Relaxed structures: MnNiTe2

In MnNiTe2, every Te atom was replaced by S or Se. Each began in the structure of MnNiTe2, and the atoms and the lattice relaxed within its symmetry.

MnNiTe2 (R-3m), spin-polarized, relaxed in PBEsol (GPAW):
{"group": "R-3m", "cell": {"a": 3.795, "c": 18.917}, "sites": [["Mn", "3b", 0, 0, 0.5], ["Ni", "3a", 0, 0, 0], ["Te", "6c", 0, 0, 0.2561]]}

MnNiS2 (R-3m), spin-polarized, relaxed in PBEsol (GPAW) (doubtful):
{"group": "R-3m", "cell": {"a": 3.424, "c": 16.585}, "sites": [["Mn", "3b", 0, 0, 0.5], ["Ni", "3a", 0, 0, 0], ["S", "6c", 0, 0, 0.2543]]}
